Relaxed structures: In3AsSb2

The As and Sb atoms of In3AsSb2 were arranged in different patterns on the sites that they share. All patterns used one cell of 12 atoms with 6 of these sites, and the atoms and the lattice relaxed.

In3AsSb2 (P-3m1), P-3m1 order with 33% unlike pairs, relaxed in r2SCAN (VASP):
{"group": "P-3m1", "cell": {"a": 4.166, "c": 10.572}, "sites": [["As", "1b", 0, 0, 0.5], ["In", "1a", 0, 0, 0], ["In", "2d", "1/3", "2/3", 0.3524], ["Sb", "2d", "1/3", "2/3", 0.8287]]}

In3AsSb2 (P-3m1), P-3m1 order with 33% unlike pairs, relaxed in PBEsol (VASP):
{"group": "P-3m1", "cell": {"a": 4.125, "c": 10.534}, "sites": [["As", "1b", 0, 0, 0.5], ["In", "1a", 0, 0, 0], ["In", "2d", "1/3", "2/3", 0.3531], ["Sb", "2d", "1/3", "2/3", 0.828]]}

In3AsSb2 (P-3m1), P-3m1 order with 17% unlike pairs, relaxed in r2SCAN (VASP):
{"group": "P-3m1", "cell": {"a": 4.166, "c": 21.124}, "sites": [["As", "2d", "1/3", "2/3", 0.9227], ["In", "1a", 0, 0, 0], ["In", "1b", 0, 0, 0.5], ["In", "2d", "1/3", "2/3", 0.1482], ["In", "2d", "1/3", "2/3", 0.6746], ["Sb", "2c", 0, 0, 0.2405], ["Sb", "2d", "1/3", "2/3", 0.4132]]}

In3AsSb2 (P-3m1), P-3m1 order with 17% unlike pairs, relaxed in PBEsol (VASP):
{"group": "P-3m1", "cell": {"a": 4.136, "c": 20.932}, "sites": [["As", "2d", "1/3", "2/3", 0.9231], ["In", "1a", 0, 0, 0], ["In", "1b", 0, 0, 0.5], ["In", "2d", "1/3", "2/3", 0.1481], ["In", "2d", "1/3", "2/3", 0.6746], ["Sb", "2c", 0, 0, 0.2397], ["Sb", "2d", "1/3", "2/3", 0.413]]}
